Crystal record: ZrTiIr4Cu2 (P4/mmm)

This crystal was built from ZrIr2Cu (P4/mmm) by making a 1 + 1 superlattice of Zr and Ti (001) planes.

Structure relaxed by r2SCAN in the program VASP. Relaxed separately: PBEsol (VASP) and the machine-learned potential PET-OMat-S.

Computing times, on virtual CPUs of a shared AMD EPYC server
Method | k-points | One run
r2SCAN (VASP) | 10×10×5 | not given
r2SCAN (GPAW) | 10×10×5 | 4.6 min on 8 CPUs
PBEsol (VASP) | 10×10×5 | not given
MS-PBEl (VASP) | 10×10×5 | not given
PET-OMat-S | n/a | under 1 s on 1 CPU
One run is the wall time to compute the 8-atom cell from scratch, at fixed geometry with those k-points, plus any analysis of its bands, orbitals and charges, which differs between methods.

The density of states is a broadened average over interpolated bands, and can be 20% or more from the value at the Fermi level itself. The k-mesh alone can make changes of about 3% in the density of states, so its trend here is hardly resolved. A review of the runs doubts the density of states, as the average over energy may be far from the value at the Fermi level itself, and can even change the other way.

Formation energy (eV/atom): r2SCAN gives −0.593, PBEsol gives −0.534, PET-OMat-S gives −0.539
Volume per atom (Å³): r2SCAN gives 14.42, PBEsol gives 14.16, PET-OMat-S gives 14.65
Bulk modulus (GPa): PET-OMat-S gives 219
Density of states within 0.4 eV of E_F (states/eV per atom): r2SCAN gives 0.70, PBEsol gives 0.70

It has no band gap in r2SCAN, and the states at the Fermi level are mainly Ir d.

At 0 K, PET-OMat-S finds no imaginary vibration in a supercell of 32 atoms.

The crystal is tetragonal (P4/mmm). Its primitive cell in POSCAR format:
ZrTiIr4Cu2
1.0
3.9619 0 0
0 3.9619 0
0 0 7.3477
Cu Ti Zr Ir
2 1 1 4
Direct
0.5 0.5 0
0.5 0.5 0.5
0 0 0
0 0 0.5
0 0.5 0.2379
0 0.5 0.7621
0.5 0 0.2379
0.5 0 0.7621